Relaxed structures: ZrS2

In ZrS2, every Zr atom was replaced by Ti, Sn or Hf. Each began in the structure of ZrS2, and the atoms and the lattice relaxed within its symmetry.

TiS2 (Pbca), relaxed in r2SCAN:
{"group": "Pbca", "cell": {"a": 5.878, "b": 11.626, "c": 6.091}, "sites": [["S", "8c", 0.0107, 0.534, 0.2309], ["S", "8c", 0.1471, 0.2074, 0.8799], ["Ti", "8c", 0.2369, 0.6106, 0.5652]]}

TiS2 (Pbca), relaxed in PBEsol:
{"group": "Pbca", "cell": {"a": 5.776, "b": 11.435, "c": 6.027}, "sites": [["S", "8c", 0.0139, 0.538, 0.2268], ["S", "8c", 0.1565, 0.2071, 0.8834], ["Ti", "8c", 0.2307, 0.6094, 0.5665]]}

SnS2 (Pbca), relaxed in r2SCAN:
{"group": "Pbca", "cell": {"a": 6.477, "b": 6.855, "c": 11.848}, "sites": [["S", "8c", 0.0748, 0.7047, 0.2889], ["S", "8c", 0.2361, 0.0732, 0.522], ["Sn", "8c", 0.0975, 0.1563, 0.8823]]}

SnS2 (Pbca), relaxed in PBEsol:
{"group": "Pbca", "cell": {"a": 6.35, "b": 6.83, "c": 11.749}, "sites": [["S", "8c", 0.0672, 0.7025, 0.2937], ["S", "8c", 0.2275, 0.0688, 0.5257], ["Sn", "8c", 0.0954, 0.1597, 0.884]]}

HfS2 (Pbca), relaxed in r2SCAN:
{"group": "Pbca", "cell": {"a": 6.155, "b": 11.987, "c": 6.391}, "sites": [["Hf", "8c", 0.2331, 0.6108, 0.5556], ["S", "8c", 0.0099, 0.5325, 0.2303], ["S", "8c", 0.1495, 0.2056, 0.8854]]}

HfS2 (Pbca), relaxed in PBEsol:
{"group": "Pbca", "cell": {"a": 6.087, "b": 11.784, "c": 6.348}, "sites": [["Hf", "8c", 0.2294, 0.6091, 0.5575], ["S", "8c", 0.0117, 0.5363, 0.2273], ["S", "8c", 0.1563, 0.2044, 0.8884]]}

SnS2 (Pbca), held on the lattice of ZrS2, relaxed in r2SCAN:
{"group": "Pbca", "cell": {"a": 6.189, "b": 12.102, "c": 6.45}, "sites": [["S", "8c", 0.0588, 0.5256, 0.2297], ["S", "8c", 0.1999, 0.2087, 0.9091], ["Sn", "8c", 0.1716, 0.6154, 0.5763]]}

SnS2 (Pbca), held on the lattice of ZrS2, relaxed in PBEsol:
{"group": "Pbca", "cell": {"a": 6.104, "b": 11.868, "c": 6.398}, "sites": [["S", "8c", 0.0463, 0.5292, 0.2233], ["S", "8c", 0.2003, 0.2022, 0.9152], ["Sn", "8c", 0.1837, 0.6141, 0.5683]]}
